Computed properties of BaBe2MgB2O6F2 (P-3)

This crystal was modelled from BaBe2ZnB2O6F2 (P-3) by replacing Zn by Mg.

The geometry is from HSE06 (VASP, 520 eV cutoff) under symmetry constraints. Single-point runs followed with RPA@r2SCAN (VASP). Values from r2SCAN (VASP) follow a separate relaxation.

Computing times, on virtual CPUs of a shared Intel Xeon server
Method | k-points | One run
HSE06 (VASP) | 4×4×2 | 5.4 min on 12 CPUs
r2SCAN (VASP) | 7×7×4 | 5.1 min on 2 CPUs
MN15-L (VASP) | 7×7×4 | 17 min on 6 CPUs
DD-r2SCANH (VASP) | 4×4×2 | 4 min on 8 CPUs
RPA@r2SCAN (VASP) | n/a | 77 min on 16 CPUs
HSE06+BSE (VASP) | 5×5×3 | 12 min on 16 CPUs
One run is the wall time to compute the 14-atom cell from scratch, at fixed geometry with those k-points, plus any analysis of its bands, orbitals and charges, which differs between methods. One run of DD-r2SCANH (VASP) leaves out the run for its permittivity. Semilocal runs correct the energies, forces and stresses of HSE06 (VASP) for a coarse k-mesh, and a single run's time leaves them out. The time of a method with +BSE in its name includes its semilocal bands and screening, but not the run whose gap it borrows. The RPA's time for a cell covers about twenty starts of its program, on the primitive cell and several k-meshes, which count as one run.

The RPA's numerical error is about 5 meV per atom in a crystal with a clear gap and 15 in one without, or at times three times that, so it doesn't resolve smaller differences. The HSE06 k-mesh is coarse, which can put its gap about 0.05 eV off.

Property | HSE06 | r2SCAN | RPA@r2SCAN
Band gap (eV) | 8.16 | 7.22 | n/a
Formation energy (eV/atom) | −3.076 | −3.203 | −3.208
Volume per atom (Å³) | 10.09 | 9.99 | n/a
Harmonic-mean electron mass (m_e) | n/a | 0.525 | n/a
Harmonic-mean hole mass (m_e) | n/a | 1.63 | n/a

In HSE06 the gap is direct; the valence edge is mainly O p. The hybrid DD-r2SCANH in the program VASP disagrees on the band gap, giving 10.24 eV. Excitons were added by the Bethe-Salpeter equation (HSE06+BSE, in VASP), on r2SCAN bands moved rigidly to the gap of HSE06. In tests, such excitons' binding energies lay 10 to 90% above those of published calculations. The ions are held still. In a polar crystal their screening weakens the real binding, at times severalfold if it is well under 1 eV. The equation's k-mesh and limited bands can put its refractive index 5% off, or 10% near the absorption edge. HSE06's gap is often 1 to 3 eV too narrow in a wide-gap crystal, and about 1 eV in a thin film, which puts the excitons too low by as much, and an index up to 15% too high. In HSE06+BSE, the lowest direct exciton's binding energy is 1.81 eV, the lowest bright exciton's energy is 6.89 eV and the mean refractive index at 589 nm is 1.69. The binding energy counts from the smallest direct gap, and that exciton is dark or weak.

At 0 K, the machine-learned potential PET-OMat-S finds no imaginary vibration in a supercell of 56 atoms.

The crystal is trigonal (P-3). Its primitive cell in fractional coordinates:
a, b, c = 4.582, 4.582, 7.771 Å; α, β, γ = 90°, 90°, 120°
Be 0.3333 0.6667 0.2788
Be 0.6667 0.3333 0.7212
B 0.3333 0.6667 0.6695
B 0.6667 0.3333 0.3305
O 0.0264 0.3735 0.6692
O 0.9736 0.6265 0.3308
O 0.6265 0.6529 0.6692
O 0.3735 0.3471 0.3308
O 0.3471 0.9736 0.6692
O 0.6529 0.0264 0.3308
F 0.3333 0.6667 0.0696
F 0.6667 0.3333 0.9304
Mg 0 0 0.5
Ba 0 0 0